Relaxed structures from a DFT study of Fe on Mg's site in MgF2 (P42/mnm)

They can include metastable forms and reference structures, such as a clean host or a free molecule. Learned potentials proposed many of the starting structures, and made any amorphous part.

A periodic cell (F128FeMg63, atomic moments summing to 3.9 μB), relaxed in r2SCAN:
192
Lattice="-9.2388 -9.2388 0 9.2388 -9.2388 0 0 -9.2388 12.1788" pbc="T T T"
F -1.398 -15.268 -0.001
Mg -0.002 -13.861 0
F -3.22 -12.459 0
F 1.402 -12.463 0
F -6.028 -10.636 0.001
F -1.399 -10.639 0
F 3.223 -10.641 0
Mg -4.621 -9.24 0
Mg 0 -9.239 0
Mg 4.621 -9.238 0
F -7.817 -7.817 0
F -3.223 -7.837 0
F 1.4 -7.839 0
F 6.029 -7.841 -0.001
F -6.019 -6.019 0
F -1.402 -6.015 0
F 3.22 -6.019 0
Mg -4.619 -4.619 0
Mg 0.002 -4.616 0
Mg 4.619 -4.619 0
F -3.22 -3.22 0
F 1.398 -3.209 0.001
F -1.422 -1.421 0
Fe 0 0 0
Mg -2.318 -16.16 1.533
Mg 2.321 -16.156 1.541
F -3.713 -14.766 1.521
F 0.912 -14.769 1.524
F -5.527 -12.951 1.521
F -0.911 -12.95 1.521
F 3.711 -12.95 1.524
Mg -6.921 -11.556 1.535
Mg 6.917 -11.56 1.541
Mg -2.309 -11.548 1.521
Mg 2.309 -11.549 1.522
F 0.91 -10.15 1.519
F 5.529 -10.152 1.524
F -3.711 -10.149 1.521
F -5.53 -8.327 1.523
F -0.911 -8.328 1.52
F 3.71 -8.329 1.521
Mg -2.309 -6.928 1.522
Mg 2.309 -6.928 1.521
F -3.711 -5.528 1.524
F 0.91 -5.528 1.521
F -0.912 -3.709 1.525
F -0.933 -17.544 1.623
F -8.306 -10.172 1.623
Mg -4.62 -13.859 3.047
Mg -0.001 -13.857 3.047
F -3.22 -12.459 3.042
F 1.401 -12.46 3.043
F -1.399 -10.639 3.042
F 3.221 -10.64 3.043
Mg -4.617 -9.239 3.047
Mg 0 -9.239 3.039
Mg 4.618 -9.238 3.047
F -3.221 -7.837 3.043
F 1.399 -7.839 3.042
F -1.401 -6.017 3.043
F 3.22 -6.019 3.043
Mg 0.002 -4.62 3.047
Mg 0 -18.478 3.084
F -3.236 -17.068 3.054
F 1.405 -17.073 3.054
F 3.224 -15.254 3.056
F -1.41 -15.242 3.054
Mg 4.619 -13.859 3.05
F -7.829 -12.475 3.055
F 6.015 -12.463 3.055
F -6.002 -10.648 3.055
F 7.834 -10.644 3.054
F 0.912 -19.39 4.593
F -0.913 -17.565 4.593
F 3.71 -17.567 4.568
Mg -2.312 -16.167 4.571
Mg 2.309 -16.168 4.575
F -3.71 -14.767 4.569
F 0.911 -14.768 4.568
F 5.53 -14.769 4.569
F -5.528 -12.949 4.569
F -0.908 -12.944 4.568
F 3.709 -12.948 4.569
F 8.329 -12.948 4.569
Mg -6.927 -11.55 4.571
Mg -2.31 -11.549 4.564
Mg 2.31 -11.549 4.566
Mg 6.928 -11.549 4.576
F 0.911 -10.15 4.557
F -3.705 -10.147 4.568
F 5.529 -10.149 4.568
F -0.911 -8.328 4.557
F 3.706 -8.33 4.568
Mg -2.31 -6.929 4.566
Mg 2.31 -6.929 4.564
F 0.909 -5.532 4.569
F -1.4 -19.877 6.096
Mg 0 -18.478 6.106
F -3.222 -17.076 6.093
F 1.4 -17.078 6.096
F 6.016 -17.076 6.086
F -6.019 -15.257 6.086
F -1.401 -15.255 6.092
F 3.22 -15.257 6.093
F 7.838 -15.255 6.086
Mg -4.619 -13.858 6.089
Mg 0 -13.858 6.09
Mg 4.619 -13.858 6.09
F -7.838 -12.461 6.093
F -3.22 -12.459 6.086
F 1.401 -12.461 6.087
F 6.019 -12.459 6.093
F -6.016 -10.64 6.093
F -1.4 -10.638 6.083
F 3.222 -10.64 6.086
Mg -4.619 -9.239 6.09
Mg 0 -9.239 6.072
Mg 4.62 -9.239 6.09
F 1.4 -7.839 6.083
Mg 0 -4.619 6.09
F -0.909 -22.184 7.61
Mg -2.31 -20.787 7.615
Mg 2.31 -20.788 7.613
F -3.706 -19.386 7.611
F 0.911 -19.389 7.622
F -5.529 -17.567 7.611
F -0.911 -17.566 7.622
F 3.706 -17.57 7.611
Mg -6.928 -16.167 7.603
Mg -2.31 -16.167 7.613
Mg 2.31 -16.167 7.615
Mg 6.927 -16.166 7.608
F -8.328 -14.768 7.611
F -3.709 -14.768 7.61
F 0.908 -14.772 7.611
F 5.528 -14.767 7.61
F -5.53 -12.948 7.61
F -0.911 -12.949 7.611
F 3.71 -12.95 7.61
Mg -2.309 -11.548 7.604
Mg 2.312 -11.55 7.608
F 0.913 -10.151 7.586
F -3.71 -10.15 7.611
F -0.912 -8.326 7.586
Mg -0.002 -23.096 9.132
F -3.22 -21.697 9.136
F 1.401 -21.699 9.135
F -1.399 -19.877 9.137
F 3.221 -19.88 9.136
Mg -4.618 -18.479 9.132
Mg 0 -18.477 9.14
Mg 4.617 -18.477 9.132
F -7.833 -17.073 9.125
F -3.221 -17.076 9.136
F 1.4 -17.077 9.137
F 6.002 -17.069 9.124
F -6.015 -15.253 9.123
F -1.401 -15.256 9.136
F 3.22 -15.258 9.137
F 7.829 -15.241 9.124
Mg -4.619 -13.857 9.129
Mg 0.001 -13.859 9.132
Mg 4.62 -13.858 9.132
F -3.224 -12.462 9.123
F 1.41 -12.475 9.124
F -1.404 -10.643 9.126
F 3.236 -10.649 9.125
Mg 0.001 -9.239 9.095
F 8.306 -17.544 10.556
Mg -6.917 -16.156 10.638
Mg 6.921 -16.16 10.644
Mg -2.321 -11.56 10.638
Mg 2.318 -11.557 10.646
F 0.933 -10.172 10.556
F 0.912 -24.007 10.654
F -0.91 -22.188 10.658
F 3.711 -22.188 10.655
Mg -2.31 -20.788 10.658
Mg 2.309 -20.788 10.657
F -3.71 -19.388 10.657
F 0.911 -19.388 10.659
F 5.53 -19.389 10.655
F -5.529 -17.565 10.655
F -0.91 -17.566 10.66
F 3.711 -17.567 10.658
Mg -2.309 -16.168 10.657
Mg 2.31 -16.168 10.658
F -3.71 -14.766 10.655
F 0.911 -14.766 10.658
F 5.527 -14.766 10.658
F 3.713 -12.95 10.658
F -0.912 -12.948 10.655

A periodic cell (F128FeMg63, charge -1, atomic moments summing to 3.1 μB), relaxed in r2SCAN:
192
Lattice="-9.2388 -9.2388 0 9.2388 -9.2388 0 0 -9.2388 12.1788" pbc="T T T"
F -1.411 -15.24 0.003
F -3.218 -12.457 0.001
F 1.401 -12.457 0
F 7.761 -10.715 0.023
F -6 -10.649 0.003
F -1.397 -10.636 0
F 3.217 -10.641 0
Mg 0 -9.239 0
Mg 4.63 -9.244 0.001
F -3.217 -7.837 0
F 1.397 -7.841 0
F -1.401 -6.02 0
F 3.218 -6.02 -0.001
Mg -4.62 -4.619 0
Mg -0.004 -4.608 0.002
Mg 4.619 -4.619 0
F -3.241 -3.242 0.001
Fe 0 0 0
Mg -2.315 -16.17 1.528
Mg 2.302 -16.175 1.522
F -3.718 -14.763 1.524
F 0.912 -14.756 1.533
F -5.524 -12.954 1.524
F -0.905 -12.938 1.519
F 3.706 -12.947 1.528
Mg -6.932 -11.552 1.527
Mg 6.921 -11.557 1.541
Mg -2.31 -11.548 1.52
Mg 2.31 -11.549 1.523
F 5.507 -10.158 1.539
F -3.699 -10.142 1.519
F 0.909 -10.149 1.52
F -5.516 -8.325 1.534
F -0.91 -8.329 1.52
F 3.698 -8.334 1.52
Mg -2.31 -6.928 1.523
Mg 2.309 -6.928 1.519
F -3.708 -5.533 1.528
F 0.904 -5.54 1.52
F -0.918 -3.731 1.54
F -0.99 -17.53 1.738
F -8.294 -10.227 1.738
F 3.222 -15.256 3.048
Mg -4.62 -13.858 3.048
Mg -0.006 -13.855 3.046
Mg 4.614 -13.864 3.044
F -3.218 -12.456 3.046
F 1.398 -12.456 3.047
F -1.399 -10.638 3.043
F 3.213 -10.638 3.049
Mg -4.617 -9.243 3.046
Mg 0 -9.239 3.039
Mg 4.612 -9.235 3.048
F -3.217 -7.84 3.047
F 1.398 -7.84 3.042
F -1.399 -6.025 3.049
F 3.217 -6.021 3.045
Mg 0.003 -4.625 3.048
Mg -0.007 -18.483 3.075
F 1.409 -17.069 3.073
F -3.28 -17.04 3.07
F -1.435 -15.209 3.066
F -7.801 -12.517 3.071
F 6.006 -12.472 3.06
F -5.971 -10.672 3.066
F 7.817 -10.66 3.084
F 0.913 -19.394 4.613
F -0.917 -17.564 4.613
F 3.715 -17.567 4.571
Mg -2.313 -16.166 4.564
Mg 2.309 -16.168 4.569
F -3.713 -14.761 4.577
F 0.91 -14.763 4.57
F 5.527 -14.773 4.566
F -5.523 -12.951 4.578
F 3.705 -12.951 4.566
F 8.326 -12.956 4.573
F -0.904 -12.936 4.572
Mg -6.928 -11.551 4.565
Mg 2.309 -11.551 4.57
Mg 6.922 -11.555 4.577
Mg -2.31 -11.548 4.566
F 0.911 -10.15 4.555
F 5.521 -10.151 4.573
F -3.698 -10.143 4.572
F -0.911 -8.328 4.555
F 3.695 -8.336 4.574
Mg -2.311 -6.93 4.569
Mg 2.309 -6.929 4.564
F 0.903 -5.543 4.574
F -1.403 -19.88 6.099
Mg -0.002 -18.478 6.106
F -3.226 -17.073 6.093
F 1.4 -17.078 6.097
F 6.014 -17.075 6.087
F -6.016 -15.254 6.083
F -1.403 -15.252 6.091
F 3.219 -15.259 6.09
F 7.835 -15.252 6.086
Mg -4.618 -13.856 6.094
Mg 0 -13.858 6.089
Mg 4.617 -13.861 6.085
F -7.835 -12.464 6.093
F -3.219 -12.457 6.089
F 1.403 -12.464 6.088
F 6.016 -12.462 6.096
F -6.014 -10.641 6.092
F -1.4 -10.639 6.082
F 3.225 -10.644 6.086
Mg -4.62 -9.239 6.089
Mg 0.001 -9.238 6.072
Mg 4.619 -9.239 6.089
F 1.402 -7.837 6.079
Mg 0 -4.619 6.089
F -0.904 -22.174 7.605
Mg -2.31 -20.787 7.615
Mg 2.311 -20.786 7.609
F -3.695 -19.381 7.605
F 0.911 -19.388 7.623
F -5.521 -17.565 7.606
F -0.911 -17.566 7.623
F 3.698 -17.574 7.607
Mg -6.922 -16.161 7.601
Mg -2.309 -16.165 7.609
Mg 2.309 -16.168 7.612
Mg 6.928 -16.166 7.614
F -8.327 -14.761 7.606
F -3.706 -14.765 7.612
F 0.904 -14.78 7.606
F 5.523 -14.766 7.601
F -0.91 -12.953 7.608
F 3.713 -12.956 7.601
F -5.527 -12.944 7.612
Mg 2.313 -11.55 7.614
Mg -2.309 -11.548 7.61
F 0.917 -10.152 7.565
F -3.715 -10.149 7.608
F -0.913 -8.322 7.566
Mg -0.004 -23.091 9.13
F -3.217 -21.695 9.133
F 1.399 -21.691 9.13
F -1.398 -19.876 9.137
F 3.216 -19.876 9.132
Mg -4.612 -18.481 9.131
Mg 0 -18.477 9.14
Mg 4.617 -18.473 9.133
F -7.818 -17.056 9.095
F -3.214 -17.078 9.13
F 1.399 -17.078 9.136
F 5.971 -17.045 9.113
F -1.398 -15.26 9.132
F 3.218 -15.26 9.133
F -6.006 -15.244 9.118
F 7.801 -15.199 9.108
Mg -4.614 -13.852 9.135
Mg 0.005 -13.861 9.133
Mg 4.62 -13.858 9.131
F -3.222 -12.46 9.131
F 1.435 -12.508 9.113
F 3.28 -10.676 9.108
F -1.409 -10.648 9.106
Mg 0.007 -9.233 9.104
F 8.293 -17.489 10.441
F 0.99 -10.186 10.44
F 0.918 -23.986 10.639
F 5.516 -19.391 10.645
F -5.507 -17.558 10.639
Mg -6.921 -16.16 10.637
F -0.913 -12.961 10.646
F -0.905 -22.176 10.658
F 3.708 -22.183 10.651
Mg -2.31 -20.788 10.659
Mg 2.31 -20.788 10.656
F -3.698 -19.383 10.659
F 0.91 -19.387 10.659
F -0.909 -17.567 10.659
F 3.699 -17.574 10.66
Mg -2.31 -16.167 10.656
Mg 2.309 -16.168 10.658
Mg 6.931 -16.164 10.652
F -3.706 -14.769 10.651
F 0.904 -14.778 10.66
F 5.524 -14.762 10.655
F 3.717 -12.953 10.654
Mg -2.302 -11.541 10.656
Mg 2.315 -11.546 10.651
Mg 0.004 -23.108 12.177
Mg -4.63 -18.472 12.177
F 6 -17.068 12.176
F -7.762 -17.002 12.156
F -5.998 -15.236 12.178
F 1.411 -12.477 12.176

A periodic cell (F128FeMg63, charge +1, atomic moments summing to 4.9 μB), relaxed in r2SCAN:
192
Lattice="-9.2388 -9.2388 0 9.2388 -9.2388 0 0 -9.2388 12.1788" pbc="T T T"
F -1.389 -15.285 0
Mg 0.001 -13.854 0
F -3.222 -12.462 0
F 1.406 -12.47 0
F -6.043 -10.628 0.001
F -1.401 -10.642 0
F 3.229 -10.645 0
Mg -4.611 -9.239 0
Mg 0 -9.239 0
Mg 4.611 -9.238 0
F -7.869 -7.871 0
F -3.229 -7.833 0
F 1.401 -7.835 0
F 6.043 -7.849 -0.001
F -6.033 -6.035 0
F -1.405 -6.008 0
F 3.222 -6.015 0
Mg -4.619 -4.619 0
Mg -0.001 -4.624 0
Mg 4.62 -4.619 0
F -3.205 -3.204 -0.001
F 1.39 -3.193 0
F -1.369 -1.368 0
Fe 0 0 0
F -0.892 -17.586 1.483
Mg -2.342 -16.136 1.526
F -3.714 -14.764 1.518
F 0.909 -14.791 1.514
F -5.524 -12.953 1.518
F -0.915 -12.964 1.52
F 3.715 -12.955 1.522
Mg -6.896 -11.58 1.526
Mg -2.309 -11.55 1.521
Mg 2.311 -11.55 1.521
F -3.722 -10.155 1.521
F 0.913 -10.153 1.516
F -8.347 -10.13 1.483
F 5.55 -10.146 1.513
F -5.55 -8.331 1.514
F -0.913 -8.326 1.516
F 3.722 -8.323 1.521
Mg -2.31 -6.927 1.521
Mg 2.31 -6.927 1.521
F -3.715 -5.524 1.522
F 0.915 -5.513 1.52
F -0.908 -3.686 1.514
Mg 2.34 -16.14 1.554
Mg 6.899 -11.577 1.553
F -3.194 -17.09 3.033
F 1.39 -17.089 3.028
F -1.387 -15.285 3.033
Mg 0.001 -13.861 3.046
F -3.222 -12.462 3.039
F 1.403 -12.469 3.037
F -7.851 -12.432 3.033
F -6.043 -10.626 3.033
F -1.4 -10.641 3.037
F 3.229 -10.643 3.037
F 7.849 -10.627 3.027
Mg -4.62 -9.239 3.046
Mg 0 -9.239 3.032
Mg 4.621 -9.239 3.046
F -3.229 -7.835 3.037
F 1.4 -7.837 3.037
F -1.403 -6.008 3.037
F 3.223 -6.016 3.039
Mg 0 -4.616 3.046
Mg 0 -18.478 3.114
F 3.221 -15.259 3.064
Mg -4.619 -13.859 3.051
Mg 4.62 -13.859 3.057
F 6.018 -12.459 3.064
F 0.911 -19.388 4.583
F -0.91 -17.567 4.584
F 3.699 -17.573 4.563
Mg -2.312 -16.166 4.579
Mg 2.308 -16.171 4.585
F -3.706 -14.771 4.56
F 0.906 -14.78 4.563
F 5.53 -14.767 4.571
F -0.912 -12.955 4.562
F -5.531 -12.945 4.56
F 3.71 -12.949 4.571
F 8.334 -12.936 4.563
Mg -6.926 -11.551 4.579
Mg -2.31 -11.55 4.559
Mg 2.311 -11.551 4.56
Mg 6.931 -11.546 4.585
F -3.714 -10.152 4.563
F 0.913 -10.151 4.55
F 5.54 -10.144 4.563
F -0.912 -8.326 4.55
F 3.716 -8.325 4.563
Mg -2.311 -6.927 4.56
Mg 2.31 -6.928 4.56
F 0.913 -5.522 4.562
F 1.4 -21.698 6.095
F -1.397 -19.875 6.097
F 3.221 -19.878 6.095
Mg 0 -18.478 6.122
F -3.22 -17.078 6.095
F 1.397 -17.081 6.097
F -6.019 -15.258 6.082
F -1.399 -15.258 6.095
F 3.219 -15.258 6.097
Mg -4.619 -13.858 6.085
Mg 0 -13.858 6.089
Mg 4.619 -13.858 6.094
F -3.219 -12.458 6.082
F 1.399 -12.459 6.084
F 6.019 -12.458 6.096
F -1.397 -10.636 6.082
F 3.22 -10.638 6.084
Mg -4.619 -9.239 6.089
Mg 0 -9.239 6.057
Mg 4.62 -9.239 6.089
F -3.221 -7.839 6.084
F 1.398 -7.842 6.082
F -1.4 -6.018 6.084
Mg 0 -4.619 6.089
F -0.913 -22.194 7.616
Mg -2.31 -20.789 7.619
Mg 2.311 -20.789 7.619
F -3.715 -19.391 7.616
F 0.912 -19.39 7.629
F -5.54 -17.573 7.616
F -0.912 -17.565 7.629
F 3.714 -17.565 7.616
Mg -6.931 -16.17 7.594
Mg -2.311 -16.166 7.619
Mg 2.31 -16.166 7.619
Mg 6.926 -16.165 7.6
F -8.334 -14.781 7.616
F -3.71 -14.767 7.608
F 0.913 -14.762 7.616
F 5.531 -14.771 7.619
F -5.529 -12.949 7.608
F -0.906 -12.937 7.616
F 3.706 -12.945 7.618
Mg 2.312 -11.55 7.6
Mg -2.308 -11.545 7.594
F -3.699 -10.144 7.616
F 0.91 -10.149 7.595
F -0.911 -8.328 7.595
Mg 0.001 -23.101 9.133
F -3.223 -21.7 9.14
F 1.403 -21.708 9.142
F -1.4 -19.879 9.141
F 3.229 -19.881 9.142
Mg -4.62 -18.477 9.133
Mg 0 -18.477 9.147
Mg 4.62 -18.478 9.133
F -3.229 -17.074 9.142
F 1.4 -17.076 9.141
F 6.043 -17.09 9.146
F -6.018 -15.258 9.115
F 3.222 -15.254 9.14
F 7.851 -15.285 9.146
F -1.403 -15.248 9.142
Mg -4.619 -13.857 9.122
Mg -0.001 -13.855 9.133
Mg 4.619 -13.858 9.128
F -3.221 -12.458 9.114
F 1.387 -12.432 9.146
F 3.195 -10.626 9.146
Mg 0 -9.239 9.065
F -7.849 -17.089 9.151
F -1.389 -10.627 9.151
Mg -6.899 -16.14 10.626
Mg -2.34 -11.577 10.625
F 0.909 -24.03 10.665
F -0.915 -22.203 10.658
F 3.715 -22.193 10.657
Mg -2.309 -20.79 10.657
Mg 2.311 -20.79 10.658
F -3.722 -19.394 10.658
F 0.914 -19.39 10.663
F 5.55 -19.385 10.665
F -5.55 -17.57 10.666
F -0.913 -17.564 10.663
F 3.722 -17.561 10.658
F 8.347 -17.586 10.695
Mg -2.311 -16.166 10.658
Mg 2.31 -16.166 10.658
Mg 6.896 -16.136 10.652
F -3.715 -14.762 10.656
F 0.916 -14.752 10.658
F 5.525 -14.763 10.661
F 3.715 -12.952 10.661
F -0.908 -12.925 10.665
Mg 2.342 -11.58 10.653
F 0.892 -10.13 10.696

A periodic cell (F52FeMg25, charge +2, net moment 4 μB), relaxed in HSE06:
78
Lattice="9.2388 0 -3.0447 0 4.6194 -9.1341 4.6194 9.2388 0" pbc="T T T"
F 8.36 5.493 -10.754
Mg 6.853 6.999 -10.657
F 10.18 8.29 -10.674
F 10.176 12.945 -10.671
F 8.387 10.112 -10.641
Mg 11.47 11.479 -10.555
F 6.042 6.01 -9.158
F 10.63 6.004 -9.175
F 7.855 7.788 -9.158
F 12.462 12.468 -9.158
Mg 4.644 4.615 -9.137
F 1.237 5.858 -9.137
F 3.166 7.794 -9.144
Mg 4.6 9.249 -9.14
Mg 9.262 9.17 -9.115
F 10.634 10.599 -9.067
F 6.018 10.658 -9.144
F 7.842 12.457 -9.147
Mg 9.231 4.622 -9.041
F 5.494 12.989 -7.734
F 5.531 3.707 -7.606
F 3.683 5.535 -7.648
F 8.308 5.508 -7.587
Mg 6.923 6.932 -7.603
F 5.509 8.332 -7.642
F 10.162 8.293 -7.59
F 8.362 10.098 -7.611
F 3.695 10.178 -7.635
F 12.97 10.175 -7.625
Mg 7.02 11.477 -7.637
Mg 11.547 11.55 -7.574
Mg 2.396 6.99 -7.532
F 3.185 3.247 -6.136
Mg 4.605 4.642 -6.106
Mg 9.218 4.593 -6.064
F 6.01 6.029 -6.092
F 10.626 5.981 -6.132
F 7.853 7.828 -6.086
Mg 9.257 9.216 -6.072
Mg 4.645 9.265 -6.114
F 6.011 10.681 -6.14
F 7.851 3.176 -6.038
F 3.237 7.877 -6.046
F 10.678 10.61 -6.042
Mg 2.316 2.307 -4.604
F 0.893 3.682 -4.553
F 5.501 3.759 -4.567
F 3.701 5.564 -4.588
Mg 2.312 6.929 -4.567
Mg 6.94 6.926 -4.575
Mg 11.467 6.867 -4.646
F 5.555 8.35 -4.591
F 8.332 10.15 -4.572
Mg 6.843 2.381 -4.541
F 10.168 3.68 -4.543
F 8.354 5.526 -4.536
F 10.18 8.322 -4.53
F 8.369 0.868 -4.444
F 3.229 3.258 -3.111
Mg 4.601 4.688 -3.063
Mg 4.632 9.236 -3.137
F 1.401 1.39 -3.021
F 6.021 1.4 -3.031
F 7.844 3.2 -3.034
Mg 9.263 4.608 -3.038
F 6.007 6.069 -3.021
F 10.697 6.064 -3.034
F 7.821 7.847 -3.02
F 3.233 7.853 -3.003
F 12.626 8 -3.041
Mg 9.219 9.242 -3.041
Mg 2.392 2.378 -1.623
F 3.687 0.913 -1.507
F 5.476 3.745 -1.537
F 3.683 5.567 -1.504
Mg 7.01 6.859 -1.521
F 5.504 8.364 -1.424
Fe 0.002 0 0

A periodic cell (F52FeMg25, charge +1, net moment 5 μB), relaxed in HSE06:
78
Lattice="9.2388 0 -3.0447 0 4.6194 -9.1341 4.6194 9.2388 0" pbc="T T T"
F 8.352 5.507 -10.706
Mg 6.892 6.965 -10.655
F 10.163 8.309 -10.664
F 10.155 12.945 -10.664
F 8.348 10.126 -10.647
Mg 11.518 11.52 -10.626
F 10.635 6.008 -9.155
F 12.463 12.469 -9.151
Fe 0.002 4.619 -9.134
Mg 4.635 4.616 -9.135
Mg 9.241 4.617 -9.072
F 1.37 5.982 -9.137
F 6.039 6.011 -9.147
F 3.209 7.829 -9.138
F 7.853 7.811 -9.147
Mg 4.613 9.245 -9.139
Mg 9.257 9.208 -9.128
F 10.639 10.626 -9.116
F 6.015 10.659 -9.137
F 7.831 12.463 -9.138
F 0.892 3.729 -7.662
F 5.528 3.707 -7.607
F 3.704 5.531 -7.628
F 8.325 5.52 -7.595
Mg 6.93 6.931 -7.608
Mg 2.349 6.953 -7.588
F 5.53 8.335 -7.629
F 10.158 8.313 -7.604
F 8.346 10.127 -7.614
F 3.708 10.162 -7.625
F 12.958 10.161 -7.626
Mg 6.975 11.512 -7.617
Mg 11.548 11.551 -7.605
F 3.202 3.232 -6.106
F 7.845 3.199 -6.071
Mg 4.613 4.632 -6.094
Mg 9.233 4.61 -6.069
F 6.017 6.024 -6.091
F 10.636 6.008 -6.101
F 3.227 7.849 -6.077
F 7.846 7.833 -6.087
Mg 4.63 9.248 -6.109
Mg 9.25 9.226 -6.084
F 10.661 10.625 -6.072
F 6.018 10.659 -6.107
Mg 2.315 2.307 -4.573
Mg 6.888 2.345 -4.561
F 0.905 3.696 -4.552
F 5.517 3.731 -4.564
F 10.155 3.695 -4.554
F 3.704 5.544 -4.574
Mg 2.312 6.929 -4.567
Mg 6.933 6.927 -4.57
Mg 11.515 6.905 -4.59
F 5.538 8.338 -4.583
F 10.159 8.327 -4.55
F 8.334 10.151 -4.571
F 8.333 5.523 -4.549
F 12.971 10.128 -4.516
F 3.224 3.231 -3.063
Mg 4.606 4.65 -3.051
Mg 4.622 9.24 -3.106
F 1.4 1.388 -3.027
F 6.032 1.394 -3.04
F 7.848 3.199 -3.042
Mg 9.25 4.612 -3.039
F 6.009 6.046 -3.031
F 10.654 6.029 -3.041
F 3.228 7.849 -3.023
F 7.824 7.846 -3.031
F 12.493 7.875 -3.041
Mg 9.228 9.241 -3.043
Mg 2.345 2.337 -1.552
F 3.707 0.912 -1.514
F 5.514 3.731 -1.531
F 3.7 5.548 -1.515
Mg 6.97 6.892 -1.523
F 5.511 8.35 -1.472

A periodic cell (F52FeMg25, net moment 4 μB), relaxed in HSE06:
78
Lattice="9.2388 0 -3.0447 0 4.6194 -9.1341 4.6194 9.2388 0" pbc="T T T"
F 10.152 8.325 -10.653
F 8.337 10.141 -10.653
F 10.148 12.947 -10.653
F 8.306 5.553 -10.564
Mg 6.919 6.937 -10.646
Mg 11.534 11.535 -10.641
Fe 0.002 4.619 -9.134
Mg 4.617 4.621 -9.132
Mg 9.24 4.619 -9.104
F 1.428 6.042 -9.135
F 6.002 6.031 -9.125
F 10.646 6.024 -9.13
F 3.225 7.844 -9.135
F 7.827 7.852 -9.125
Mg 4.624 9.247 -9.136
Mg 9.24 9.229 -9.13
F 6.022 10.65 -9.136
F 10.633 10.632 -9.127
F 7.833 12.46 -9.136
F 12.451 12.454 -9.13
F 5.526 3.712 -7.615
F 3.708 5.53 -7.609
F 8.33 5.531 -7.594
Mg 2.327 6.943 -7.598
Mg 6.928 6.93 -7.609
F 5.529 8.333 -7.616
F 10.149 8.325 -7.609
F 8.333 10.143 -7.613
F 3.71 10.152 -7.615
F 12.951 10.152 -7.629
Mg 6.943 11.541 -7.605
Mg 11.546 11.548 -7.61
F 0.936 3.685 -7.519
F 3.239 3.209 -6.082
F 7.826 3.233 -6.095
Mg 4.623 4.62 -6.09
Mg 9.236 4.614 -6.08
F 6.021 6.02 -6.089
F 10.637 6.011 -6.095
F 3.225 7.846 -6.084
F 7.842 7.838 -6.089
Mg 4.627 9.243 -6.098
Mg 9.24 9.238 -6.088
F 6.037 10.625 -6.083
F 10.624 10.648 -6.096
F 12.927 10.172 -4.659
Mg 2.317 2.309 -4.569
Mg 6.92 2.317 -4.574
F 5.53 3.714 -4.565
F 10.153 3.706 -4.563
F 3.714 5.532 -4.57
F 8.334 5.525 -4.561
Mg 2.312 6.929 -4.567
Mg 6.935 6.928 -4.569
Mg 11.536 6.915 -4.58
F 5.533 8.326 -4.584
F 10.155 8.328 -4.569
F 8.337 10.146 -4.563
F 0.911 3.706 -4.549
F 3.23 3.225 -3.051
F 6.036 6.005 -3.053
F 7.861 7.826 -3.053
Mg 4.623 9.239 -3.074
F 1.412 1.403 -3.049
F 6.03 1.398 -3.043
F 7.841 3.208 -3.042
Mg 4.623 4.628 -3.049
Mg 9.239 4.61 -3.042
F 10.637 6.013 -3.043
F 3.217 7.833 -3.048
F 12.435 7.816 -3.043
Mg 9.246 9.236 -3.046
F 5.557 8.304 -1.614
F 3.715 0.91 -1.526
Mg 2.329 2.323 -1.537
F 5.526 3.717 -1.525
F 3.711 5.532 -1.525
Mg 6.944 6.92 -1.532

A periodic cell (F52FeMg25, charge -1, net moment 3 μB), relaxed in HSE06:
78
Lattice="9.2388 0 -3.0447 0 4.6194 -9.1341 4.6194 9.2388 0" pbc="T T T"
F 8.332 10.142 -10.655
Mg 11.545 11.545 -10.651
Mg 6.922 6.926 -10.645
F 10.142 8.331 -10.638
F 10.138 12.947 -10.634
F 8.251 5.59 -10.429
Fe 0.003 4.619 -9.134
Mg 4.598 4.633 -9.132
Mg 9.234 4.617 -9.119
F 10.653 6.035 -9.11
F 1.495 6.103 -9.139
F 5.958 6.06 -9.107
F 3.252 7.873 -9.135
F 7.799 7.891 -9.111
Mg 9.23 9.241 -9.13
Mg 4.627 9.26 -9.135
F 6.037 10.632 -9.138
F 10.627 10.635 -9.13
F 12.435 12.442 -9.105
F 7.848 12.451 -9.131
F 5.523 3.718 -7.623
F 3.712 5.527 -7.588
F 8.333 5.546 -7.582
Mg 2.311 6.933 -7.613
Mg 6.925 6.93 -7.614
F 5.531 8.337 -7.609
F 10.142 8.332 -7.61
F 3.716 10.144 -7.6
F 8.328 10.149 -7.612
F 12.946 10.145 -7.642
Mg 11.545 11.546 -7.605
Mg 6.929 11.552 -7.604
F 0.969 3.635 -7.385
F 3.275 3.185 -6.068
F 7.796 3.272 -6.107
Mg 4.631 4.612 -6.088
Mg 9.237 4.619 -6.085
F 6.025 6.017 -6.088
F 10.64 6.017 -6.088
F 3.223 7.841 -6.09
F 7.838 7.84 -6.091
Mg 4.625 9.238 -6.093
Mg 9.232 9.245 -6.09
F 6.067 10.585 -6.071
F 10.588 10.672 -6.11
F 12.894 10.222 -4.793
Mg 2.318 2.312 -4.573
Mg 6.934 2.305 -4.574
F 5.535 3.708 -4.566
F 10.147 3.713 -4.578
F 3.72 5.525 -4.569
F 8.332 5.521 -4.569
Mg 2.312 6.929 -4.567
Mg 6.938 6.928 -4.564
Mg 11.552 6.925 -4.565
F 5.53 8.311 -4.596
F 10.151 8.33 -4.59
F 8.339 10.139 -4.555
F 0.916 3.713 -4.536
F 1.428 1.415 -3.073
F 6.064 5.967 -3.067
F 3.21 7.822 -3.068
F 7.905 7.798 -3.071
Mg 4.629 9.24 -3.059
F 6.015 1.406 -3.047
F 3.236 3.222 -3.048
F 7.826 3.225 -3.04
Mg 4.633 4.617 -3.048
Mg 9.236 4.597 -3.043
F 10.611 5.984 -3.043
F 12.368 7.754 -3.039
Mg 9.265 9.224 -3.047
F 5.612 8.267 -1.749
F 3.725 0.91 -1.544
Mg 2.318 2.313 -1.527
F 5.53 3.715 -1.523
F 3.721 5.526 -1.541
Mg 6.941 6.932 -1.533
